Crystal record: Cd4ZnO5 (I4/mmm)

This crystal was derived from Mg4ZnO5 (I4/mmm; itself made from MgO by substitution) by replacing Mg by Cd.

Structure relaxed by PBE in the program VASP. Relaxed separately: the machine-learned potential MACE-MPA-0.

Computing times, on virtual CPUs of a shared server
Method | k-points | One run
PBE (VASP) | 9×9×9 | 3.3 min on 2 CPUs
r2SCAN (VASP) | 9×9×9 | 8.4 min on 6 CPUs
MACE-MPA-0 | n/a | under 1 s on 1 CPU
One run is the wall time to compute the 10-atom cell from scratch, at fixed geometry with those k-points, plus any analysis of its bands, orbitals and charges, which differs between methods.

A machine-learned potential finds that this structure, once disturbed, distorts and gains at least 11 meV per atom. The density of states is a broadened average over interpolated bands, and can be 20% or more from the value at the Fermi level itself. The orbitals' densities at the program's own Fermi level add up to more than the PBE density of states. Two such values in three are over 10% too low, and some by half.

{"space_group": "I4/mmm (No. 139)", "abc_angstrom": [3.347, 3.347, 23.353], "angles": [90, 90, 90], "sites": [["O", "2b", 0, 0, 0.5], ["O", "4e", 0, 0, 0.0919], ["O", "4e", 0, 0, 0.3012], ["Cd", "4e", 0, 0, 0.4039], ["Cd", "4e", 0, 0, 0.1976], ["Zn", "2a", 0, 0, 0]]}

Property | PBE | MACE-MPA-0
Formation energy (eV/atom) | −1.035 | −1.175
Volume per atom (Å³) | 13.08 | 12.99
Bulk modulus (GPa) | n/a | 126
Density of states at E_F (states/eV per atom) | 0.05 | n/a
Highest phonon at Γ (cm⁻¹) | 515 | 502

It has no band gap in PBE, and the states at the Fermi level are mainly O p.

The measured optical gap is 2.52 eV (Sui et al., 2015; on samples of about this composition whose sites are disordered; an optical onset is not the band gap), while PBE gives 0.00 eV.

At 0 K, PBE finds it unstable, with imaginary vibration at the zone centre (down to 154i cm⁻¹).